Relaxed structures: Y2CdP2Br2

The amount of Se in Y2CdP2Br2 was varied, by putting it in place of one Br atom (3-fold site) in cells of 28 and 14 atoms. In each cell the atoms and the lattice relaxed.

Y2CdP2Br2 (R3m), relaxed in PBE (VASP):
{"group": "R3m", "cell": {"a": 8.281, "c": 21.227}, "sites": [["Br", "3a", 0, 0, 0.6146], ["Br", "9b", 0.1724, 0.3449, 0.9536], ["Cd", "3a", 0, 0, 0.0266], ["Cd", "3a", 0, 0, 0.7851], ["P", "3a", 0, 0, 0.1408], ["P", "9b", 0.0237, 0.5119, 0.1222], ["Y", "3a", 0, 0, 0.3829], ["Y", "9b", 0.1734, 0.3469, 0.1909]]}

Y2CdP2Br2 (R3m), relaxed in PBEsol (CP2K):
{"group": "R3m", "cell": {"a": 8.186, "c": 20.797}, "sites": [["Br", "3a", 0, 0, 0.6176], ["Br", "9b", 0.1705, 0.3411, 0.9531], ["Cd", "3a", 0, 0, 0.0258], ["Cd", "3a", 0, 0, 0.7845], ["P", "3a", 0, 0, 0.1413], ["P", "9b", 0.0226, 0.5113, 0.1213], ["Y", "3a", 0, 0, 0.3815], ["Y", "9b", 0.1738, 0.3476, 0.192]]}

Se substituting for Br (3-fold site) in Y2CdP2Br2 (R3m), 12.5% Se, spin-polarized, relaxed in r2SCAN (VASP):
28
Lattice="-4.1033 7.1071 0 4.1033 7.1071 0 0 -4.7381 -13.9531" pbc="T T T"
Cd 0 9.476 -13.402
Y 0 0 -12.946
Cd 0 4.738 -11.975
P 0 2.223 -11.415
P -2.178 5.995 -11.415
P 2.178 5.995 -11.415
P 0 9.476 -11.005
Y 0 -2.274 -9.946
Y -1.97 1.137 -9.946
Y 1.97 1.137 -9.946
Br 0 0 -8.02
Br -2.094 3.529 -7.943
Br 2.094 3.529 -7.943
Br 0 7.157 -7.943
Cd 0 4.738 -6.351
Y 0 9.476 -5.982
Cd 0 0 -4.553
P -1.917 8.369 -4.445
P 1.917 8.369 -4.445
P 0 11.69 -4.445
P 0 4.738 -3.943
Y -2.181 3.479 -2.837
Y 2.181 3.479 -2.837
Y 0 7.256 -2.837
Br 0 2.409 -0.963
Br -2.017 5.902 -0.963
Br 2.017 5.902 -0.963
Se 0 9.476 -1.032

Se substituting for Br (3-fold site) in Y2CdP2Br2 (R3m), 12.5% Se, spin-polarized, relaxed in PBE (VASP):
28
Lattice="-4.1217 7.1391 0 4.1217 7.1391 0 0 -4.7594 -14.0732" pbc="T T T"
Cd 0 9.519 -13.513
Y 0 0 -13.057
Cd 0 4.759 -12.082
P 0 2.224 -11.515
P -2.196 6.027 -11.515
P 2.196 6.027 -11.515
P 0 9.519 -11.096
Y 0 -2.281 -10.04
Y -1.976 1.141 -10.04
Y 1.976 1.141 -10.04
Br 0 0 -8.124
Br -2.121 3.535 -8.016
Br 2.121 3.535 -8.016
Br 0 7.208 -8.016
Cd 0 4.759 -6.378
Y 0 9.519 -6.017
Cd 0 0 -4.558
P -1.917 8.412 -4.476
P 1.917 8.412 -4.476
P 0 11.732 -4.476
P 0 4.759 -3.951
Y -2.199 3.49 -2.871
Y 2.199 3.49 -2.871
Y 0 7.299 -2.871
Se 0 9.519 -1.056
Br 0 2.435 -0.972
Br -2.013 5.921 -0.972
Br 2.013 5.921 -0.972

Se substituting for Br (3-fold site) in Y2CdP2Br2 (R3m), 12.5% Se, spin-polarized, relaxed in PBEsol (CP2K):
28
Lattice="-4.0747 7.0575 0 4.0747 7.0575 0 0 -4.705 -13.8142" pbc="T T T"
Cd 0 9.41 -13.268
Y 0 0 -12.829
Cd 0 4.705 -11.881
P 0 2.21 -11.308
P -2.161 5.953 -11.308
P 2.161 5.953 -11.308
P 0 9.41 -10.872
Y 0 -2.246 -9.831
Y -1.945 1.123 -9.831
Y 1.945 1.123 -9.831
Br 0 0 -7.907
Br -2.072 3.509 -7.875
Br 2.072 3.509 -7.875
Br 0 7.097 -7.875
Cd 0 4.705 -6.304
Y 0 9.41 -5.936
Cd 0 0 -4.493
P -1.901 8.312 -4.408
P 1.901 8.312 -4.408
P 0 11.606 -4.408
P 0 4.705 -3.896
Y -2.169 3.453 -2.805
Y 2.169 3.453 -2.805
Y 0 7.21 -2.805
Br 0 2.386 -0.963
Br -2.009 5.865 -0.963
Br 2.009 5.865 -0.963
Se 0 9.41 -0.991

Se substituting for Br (3-fold site) in Y2CdP2Br2 (R3m), 25% Se, relaxed in r2SCAN (VASP):
14
Lattice="-4.0779 7.0631 0 4.0779 7.0631 0 4.0779 -2.3544 -6.9748" pbc="T T T"
Cd 0 4.709 -6.357
Y 4.078 2.354 -5.994
Cd 4.078 7.063 -5.039
P 2.162 1.248 -4.445
P 4.078 4.567 -4.445
P 1.916 8.311 -4.445
P 0 4.709 -3.959
Y 2.163 3.46 -2.834
Y 0 7.206 -2.834
Y 1.915 10.523 -2.834
Br 0 2.384 -0.956
Br -2.013 5.871 -0.956
Br 2.013 5.871 -0.956
Se 0 9.418 -1.027

Se substituting for Br (3-fold site) in Y2CdP2Br2 (R3m), 25% Se, relaxed in PBE (VASP):
14
Lattice="-4.0978 7.0976 0 4.0978 7.0976 0 4.0978 -2.3659 -7.0237" pbc="T T T"
Cd 0 4.732 -6.389
Y 4.098 2.366 -6.029
Cd 4.098 7.098 -5.043
P 2.182 1.26 -4.475
P 4.098 4.578 -4.475
P 1.916 8.357 -4.475
P 0 4.732 -3.973
Y 2.181 3.473 -2.862
Y 0 7.25 -2.862
Y 1.917 10.57 -2.862
Se 0 9.463 -1.054
Br 0 2.411 -0.97
Br -2.01 5.892 -0.97
Br 2.01 5.892 -0.97

Se substituting for Br (3-fold site) in Y2CdP2Br2 (R3m), 25% Se, relaxed in PBEsol (CP2K):
14
Lattice="-4.0494 7.0138 0 4.0494 7.0138 0 4.0494 -2.3379 -6.9099" pbc="T T T"
Cd 0 4.676 -6.309
Y 4.049 2.338 -5.945
Cd 4.049 7.014 -4.996
P 2.146 1.239 -4.407
P 4.049 4.536 -4.407
P 1.904 8.253 -4.407
P 0 4.676 -3.911
Y 2.153 3.433 -2.801
Y 0 7.162 -2.801
Y 1.897 10.447 -2.801
Br 0 2.361 -0.958
Br -2.005 5.834 -0.958
Br 2.005 5.834 -0.958
Se 0 9.352 -0.986
